Relaxed structures: Rh2CoAl

Films of Rh2CoAl with (110) faces were cut to different thicknesses. Each has the bulk's composition, and bare surfaces. The in-plane lattice was held at the bulk's, and all atoms relaxed.

Rh2CoAl (Fm-3m), spin-polarized, relaxed in PBEsol:
{"group": "Fm-3m", "cell": {"a": 5.896}, "sites": [["Al", "4b", 0, 0, 0.5], ["Co", "4a", 0, 0, 0], ["Rh", "8c", 0.25, 0.25, 0.25]]}

The (110) surface of Rh2CoAl (Fm-3m), 4.2 Å film, spin-polarized, relaxed in r2SCAN:
8
Lattice="4.1886 0 0 0 5.9236 0 0 0 15.0845" pbc="T T F"
Al 2.094 0 6.452
Rh 0 1.508 6.57
Co 2.094 2.962 6.555
Rh 0 4.416 6.57
Co 0 0 8.53
Rh 2.094 1.454 8.514
Rh 2.094 4.47 8.514
Al 0 2.962 8.633

The (110) surface of Rh2CoAl (Fm-3m), 4.2 Å film, spin-polarized, relaxed in PBEsol:
8
Lattice="4.1688 0 0 0 5.8955 0 0 0 15.0845" pbc="T T F"
Al 2.084 0 6.42
Co 2.084 2.948 6.539
Rh 0 1.507 6.584
Rh 0 4.389 6.584
Co 0 0 8.545
Rh 2.084 1.441 8.501
Rh 2.084 4.454 8.501
Al 0 2.948 8.665

The (110) surface of Rh2CoAl (Fm-3m), 6.3 Å film, spin-polarized, relaxed in r2SCAN:
12
Lattice="4.1886 0 0 0 5.9236 0 0 0 17.1691" pbc="T T F"
Al 2.094 0 6.455
Co 2.094 2.962 6.461
Rh 0 1.497 6.576
Rh 0 4.427 6.576
Co 0 0 8.585
Rh 2.094 1.483 8.585
Al 0 2.962 8.585
Rh 2.094 4.441 8.585
Rh 0 1.497 10.593
Rh 0 4.427 10.593
Al 2.094 0 10.714
Co 2.094 2.962 10.708

The (110) surface of Rh2CoAl (Fm-3m), 6.3 Å film, spin-polarized, relaxed in PBEsol:
12
Lattice="4.1688 0 0 0 5.8955 0 0 0 17.1691" pbc="T T F"
Al 2.084 0 6.453
Co 2.084 2.948 6.497
Rh 0 1.499 6.586
Rh 0 4.396 6.586
Co 0 0 8.585
Rh 2.084 1.473 8.585
Al 0 2.948 8.585
Rh 2.084 4.423 8.585
Rh 0 1.499 10.583
Rh 0 4.396 10.583
Al 2.084 0 10.716
Co 2.084 2.948 10.672

The (110) surface of Rh2CoAl (Fm-3m), 8.3 Å film, spin-polarized, relaxed in r2SCAN:
16
Lattice="4.1886 0 0 0 5.9236 0 0 0 19.2536" pbc="T T F"
Al 2.094 0 6.48
Co 2.094 2.962 6.461
Rh 0 1.514 6.57
Rh 0 4.409 6.57
Co 0 0 8.532
Rh 2.094 1.485 8.592
Al 0 2.962 8.603
Rh 2.094 4.439 8.592
Al 2.094 0 10.651
Rh 0 1.477 10.662
Co 2.094 2.962 10.721
Rh 0 4.447 10.662
Rh 2.094 1.447 12.683
Rh 2.094 4.476 12.683
Co 0 0 12.793
Al 0 2.962 12.774

The (110) surface of Rh2CoAl (Fm-3m), 8.3 Å film, spin-polarized, relaxed in PBEsol:
16
Lattice="4.1688 0 0 0 5.8955 0 0 0 19.2536" pbc="T T F"
Al 2.084 0 6.449
Co 2.084 2.948 6.495
Rh 0 1.512 6.584
Rh 0 4.383 6.584
Co 0 0 8.538
Rh 2.084 1.479 8.588
Al 0 2.948 8.614
Rh 2.084 4.417 8.588
Al 2.084 0 10.64
Rh 0 1.469 10.666
Co 2.084 2.948 10.716
Rh 0 4.426 10.666
Rh 2.084 1.436 12.67
Rh 2.084 4.46 12.67
Co 0 0 12.758
Al 0 2.948 12.805
